Relaxed structures: Ba2AuP

In Ba2AuP, one P atom in 7 was replaced by Si, S or As. All runs used one cell of 28 atoms, in which the atoms and the lattice relaxed.

Ba2AuP (R3m), relaxed in r2SCAN+D3(BJ)-ATM:
{"group": "R3m", "cell": {"a": 4.604, "c": 23.657}, "sites": [["Au", "3a", 0, 0, 0.5705], ["Ba", "3a", 0, 0, 0.8104], ["Ba", "3a", 0, 0, 0.9988], ["P", "3a", 0, 0, 0.4052]]}

Si substituting for P in Ba2AuP (R3m), 1 in 7, spin-polarized, relaxed in r2SCAN:
{"group": "R3", "cell": {"a": 12.397, "c": 23.464}, "sites": [["Au", "3a", 0, 0, 0.8915], ["Au", "9b", 0.033, 0.2297, 0.5233], ["Au", "9b", 0.1519, 0.7055, 0.8547], ["Ba", "3a", 0, 0, 0.4311], ["Ba", "3a", 0, 0, 0.6202], ["Ba", "9b", 0.0394, 0.2351, 0.2863], ["Ba", "9b", 0.0485, 0.2363, 0.0903], ["Ba", "9b", 0.1162, 0.7223, 0.6147], ["Ba", "9b", 0.1457, 0.714, 0.4341], ["P", "9b", 0.0437, 0.2325, 0.6931], ["P", "9b", 0.1391, 0.7061, 0.0256], ["Si", "3a", 0, 0, 0.9968]]}

Si substituting for P in Ba2AuP (R3m), 1 in 7, spin-polarized, relaxed in PBEsol:
{"group": "R3", "cell": {"a": 12.175, "c": 22.953}, "sites": [["Au", "3a", 0, 0, 0.8901], ["Au", "9b", 0.0325, 0.2301, 0.5238], ["Au", "9b", 0.1517, 0.7045, 0.8554], ["Ba", "3a", 0, 0, 0.4325], ["Ba", "3a", 0, 0, 0.6182], ["Ba", "9b", 0.0386, 0.2346, 0.2851], ["Ba", "9b", 0.0478, 0.236, 0.0916], ["Ba", "9b", 0.1153, 0.7223, 0.6134], ["Ba", "9b", 0.1454, 0.7137, 0.4351], ["P", "9b", 0.0432, 0.2319, 0.6926], ["P", "9b", 0.1387, 0.7056, 0.0257], ["Si", "3a", 0, 0, 0.9968]]}

Si substituting for P in Ba2AuP (R3m), 1 in 7, spin-polarized, relaxed in r2SCAN+D3(BJ)-ATM:
{"group": "R3", "cell": {"a": 12.318, "c": 23.299}, "sites": [["Au", "3a", 0, 0, 0.8898], ["Au", "9b", 0.0318, 0.2297, 0.5232], ["Au", "9b", 0.1525, 0.7055, 0.8548], ["Ba", "3a", 0, 0, 0.4317], ["Ba", "3a", 0, 0, 0.6197], ["Ba", "9b", 0.039, 0.2349, 0.2862], ["Ba", "9b", 0.0482, 0.2352, 0.0905], ["Ba", "9b", 0.1155, 0.7225, 0.6141], ["Ba", "9b", 0.1463, 0.7138, 0.435], ["P", "9b", 0.0437, 0.2324, 0.6932], ["P", "9b", 0.1386, 0.7058, 0.026], ["Si", "3a", 0, 0, 0.9958]]}

Si substituting for P in Ba2AuP (R3m), 1 in 7, spin-polarized, relaxed in HSE06:
{"group": "R3", "cell": {"a": 12.441, "c": 23.771}, "sites": [["Au", "3a", 0, 0, 0.1795], ["Au", "9b", 0.0341, 0.2299, 0.8092], ["Au", "9b", 0.1513, 0.7056, 0.1404], ["Ba", "3a", 0, 0, 0.7148], ["Ba", "3a", 0, 0, 0.9078], ["Ba", "9b", 0.0399, 0.2354, 0.5735], ["Ba", "9b", 0.0491, 0.2372, 0.3742], ["Ba", "9b", 0.1175, 0.7221, 0.9024], ["Ba", "9b", 0.1451, 0.7142, 0.7175], ["P", "9b", 0.0436, 0.2325, 0.9786], ["P", "9b", 0.1397, 0.7062, 0.3108], ["Si", "3a", 0, 0, 0.2839]]}

S substituting for P in Ba2AuP (R3m), 1 in 7, spin-polarized, relaxed in r2SCAN:
{"group": "R3", "cell": {"a": 12.191, "c": 23.856}, "sites": [["Au", "3a", 0, 0, 0.1423], ["Au", "9b", 0.0475, 0.8102, 0.8092], ["Au", "9b", 0.1442, 0.4288, 0.1418], ["Ba", "3a", 0, 0, 0.3816], ["Ba", "3a", 0, 0, 0.5704], ["Ba", "9b", 0.0471, 0.8096, 0.049], ["Ba", "9b", 0.0487, 0.8094, 0.2368], ["Ba", "9b", 0.1406, 0.4261, 0.5688], ["Ba", "9b", 0.1438, 0.4285, 0.3824], ["P", "9b", 0.0507, 0.809, 0.6435], ["P", "9b", 0.1424, 0.4251, 0.9768], ["S", "3a", 0, 0, 0.9748]]}

S substituting for P in Ba2AuP (R3m), 1 in 7, spin-polarized, relaxed in PBEsol:
{"group": "R3", "cell": {"a": 11.98, "c": 23.343}, "sites": [["Au", "3a", 0, 0, 0.8572], ["Au", "9b", 0.049, 0.2379, 0.5258], ["Au", "9b", 0.143, 0.7145, 0.8583], ["Ba", "3a", 0, 0, 0.4306], ["Ba", "3a", 0, 0, 0.617], ["Ba", "9b", 0.0478, 0.2404, 0.0989], ["Ba", "9b", 0.0489, 0.2383, 0.283], ["Ba", "9b", 0.1427, 0.7156, 0.4307], ["Ba", "9b", 0.144, 0.7134, 0.6164], ["P", "9b", 0.0508, 0.2417, 0.6894], ["P", "9b", 0.1425, 0.7175, 0.0227], ["S", "3a", 0, 0, 0.0254]]}

S substituting for P in Ba2AuP (R3m), 1 in 7, spin-polarized, relaxed in r2SCAN+D3(BJ)-ATM:
{"group": "R3", "cell": {"a": 12.118, "c": 23.715}, "sites": [["Au", "3a", 0, 0, 0.7139], ["Au", "9b", 0.0475, 0.8101, 0.3805], ["Au", "9b", 0.1444, 0.4289, 0.7131], ["Ba", "3a", 0, 0, 0.1415], ["Ba", "3a", 0, 0, 0.9535], ["Ba", "9b", 0.047, 0.8098, 0.6208], ["Ba", "9b", 0.0488, 0.8094, 0.8079], ["Ba", "9b", 0.1407, 0.4262, 0.1399], ["Ba", "9b", 0.1438, 0.4285, 0.9542], ["P", "9b", 0.0507, 0.809, 0.215], ["P", "9b", 0.1424, 0.4251, 0.5483], ["S", "3a", 0, 0, 0.5461]]}

As substituting for P in Ba2AuP (R3m), 1 in 7, relaxed in r2SCAN:
{"group": "R3", "cell": {"a": 12.286, "c": 23.824}, "sites": [["As", "3a", 0, 0, 0.3086], ["Au", "3a", 0, 0, 0.145], ["Au", "9b", 0.0476, 0.2371, 0.8105], ["Au", "9b", 0.1433, 0.7134, 0.1434], ["Ba", "3a", 0, 0, 0.715], ["Ba", "3a", 0, 0, 0.9046], ["Ba", "9b", 0.0466, 0.2375, 0.5712], ["Ba", "9b", 0.0485, 0.2418, 0.3821], ["Ba", "9b", 0.1393, 0.7149, 0.9037], ["Ba", "9b", 0.1429, 0.7134, 0.7151], ["P", "9b", 0.0467, 0.2373, 0.9757], ["P", "9b", 0.1426, 0.713, 0.3093]]}

As substituting for P in Ba2AuP (R3m), 1 in 7, relaxed in PBEsol:
{"group": "R3", "cell": {"a": 12.079, "c": 23.239}, "sites": [["As", "3a", 0, 0, 0.0219], ["Au", "3a", 0, 0, 0.8612], ["Au", "9b", 0.0472, 0.2369, 0.5256], ["Au", "9b", 0.1437, 0.713, 0.8583], ["Ba", "3a", 0, 0, 0.4305], ["Ba", "3a", 0, 0, 0.6173], ["Ba", "9b", 0.0463, 0.2374, 0.2839], ["Ba", "9b", 0.0486, 0.2419, 0.0974], ["Ba", "9b", 0.1385, 0.715, 0.6163], ["Ba", "9b", 0.1431, 0.7133, 0.4307], ["P", "9b", 0.0466, 0.2372, 0.6896], ["P", "9b", 0.1424, 0.7127, 0.0232]]}

As substituting for P in Ba2AuP (R3m), 1 in 7, relaxed in r2SCAN+D3(BJ)-ATM:
{"group": "R3", "cell": {"a": 12.213, "c": 23.66}, "sites": [["As", "3a", 0, 0, 0.5486], ["Au", "3a", 0, 0, 0.712], ["Au", "9b", 0.0467, 0.8101, 0.3805], ["Au", "9b", 0.1438, 0.4296, 0.7133], ["Ba", "3a", 0, 0, 0.1417], ["Ba", "3a", 0, 0, 0.9531], ["Ba", "9b", 0.0467, 0.8096, 0.8082], ["Ba", "9b", 0.0483, 0.8058, 0.6206], ["Ba", "9b", 0.1401, 0.4249, 0.1413], ["Ba", "9b", 0.1424, 0.4292, 0.9531], ["P", "9b", 0.0463, 0.8092, 0.2146], ["P", "9b", 0.1427, 0.4294, 0.5481]]}

As substituting for P in Ba2AuP (R3m), 1 in 7, relaxed in HSE06:
{"group": "R3", "cell": {"a": 12.324, "c": 24.148}, "sites": [["As", "3a", 0, 0, 0.0228], ["Au", "3a", 0, 0, 0.8595], ["Au", "9b", 0.0474, 0.237, 0.5249], ["Au", "9b", 0.1432, 0.7133, 0.8578], ["Ba", "3a", 0, 0, 0.4274], ["Ba", "3a", 0, 0, 0.6207], ["Ba", "9b", 0.0466, 0.2375, 0.2873], ["Ba", "9b", 0.0486, 0.2421, 0.0945], ["Ba", "9b", 0.1391, 0.7151, 0.6197], ["Ba", "9b", 0.1428, 0.7133, 0.4275], ["P", "9b", 0.0466, 0.2372, 0.69], ["P", "9b", 0.1426, 0.713, 0.0235]]}
